Relaxed structures: CsPbClI2

In CsPbClI2, every Pb atom was replaced by Ge, Cd or Sn. Each began in the structure of CsPbClI2, and the atoms and the lattice relaxed within its symmetry.

CsCdClI2 (Pmmm), held on the lattice of CsPbClI2, relaxed in PBE (VASP):
{"group": "Pmmm", "cell": {"a": 4.702, "b": 5.654, "c": 8.586}, "sites": [["Cd", "1b", 0.5, 0, 0], ["Cl", "1f", 0.5, 0.5, 0], ["Cs", "1h", 0.5, 0.5, 0.5], ["I", "2q", 0, 0, 0.24]]}
